Ta3NbMn2 (Fmm2)

This crystal was built from Nb2Fe (I4/mcm) by replacing Fe by Mn, then replacing 75% of the Nb by Ta in an ordered pattern.

Method
We optimised the atoms and lattice with plane-wave r2SCAN, keeping the symmetry. For comparison we relaxed it with the hybrid HSE06 and PBEsol.

Computing times, on virtual CPUs of a shared AMD EPYC server
Method | k-points | One run
r2SCAN | 9×9×9 | 1.8 min on 1 CPU
PBEsol | 9×9×9 | 58 s on 1 CPU
HSE06 | 7×7×7 | 59 s on 4 CPUs
PBEsol+DMFT (w2dynamics) | 8×8×8 | not given
One run is the wall time to compute the 6-atom cell from scratch, at fixed geometry with those k-points, plus any analysis of its bands, orbitals and charges, which differs between methods. DMFT's k-points and times are for primitive cells, which can have fewer atoms, and one run covers its bands and all the iterations of its loop.

The properties listed below are for a state with no moment on Mn. The formation energy's elemental references include antiferromagnetic fcc Mn. HSE06 tends to make a metal's bands too wide and its moments too large, so a GGA is often nearer to measurement. The density of states is a broadened average over interpolated bands, and can be 20% or more from the value at the Fermi level itself.

Structure
The crystal is orthorhombic (Fmm2). Its primitive cell in extended XYZ format, in Å:
6
Lattice="-3.0328 3.0328 2.5342 3.0328 -3.0328 2.5342 3.0913 3.0913 -2.5342" pbc="T T T"
Mn 3.03 3.03 -1.267
Mn 3.03 3.03 1.267
Nb 1.133 4.166 0
Ta 2.135 -0.898 2.534
Ta 2.03 1.007 0
Ta 1.007 2.03 2.534

Properties
Property | r2SCAN | HSE06 | PBEsol
Formation energy (eV/atom) | 0.139 | 0.579 | −0.020
Volume per atom (Å³) | 15.84 | 16.06 | 15.53
Bulk modulus (GPa) | n/a | n/a | 221
Density of states within 0.4 eV of E_F (states/eV per atom) | 1.12 | 0.55 | 1.22
Shear modulus (GPa) | n/a | n/a | 38

It has no band gap in r2SCAN, and the states at the Fermi level are mainly Mn d and Ta d. It has none in HSE06 either. The machine-learned potential MACE-MPA-0 disagrees on the shear modulus, giving 55 GPa. Dynamical mean-field theory (PBEsol+DMFT in w2dynamics; U = 6 eV and J = 0.76 eV on Mn d; U = 3 eV and J = 0.48 eV on Nb d) describes the paramagnet at 600 K. Such results depend on U and J. The paramagnet is a Fermi liquid. It has a mass enhancement of 1.3 and no large unscreened d moment.

Stability
At 0 K, r2SCAN finds it unstable, with imaginary vibration at the zone centre (down to 103i cm⁻¹), though PBEsol finds no imaginary vibration at the zone centre. In r2SCAN it is unstable against its elements.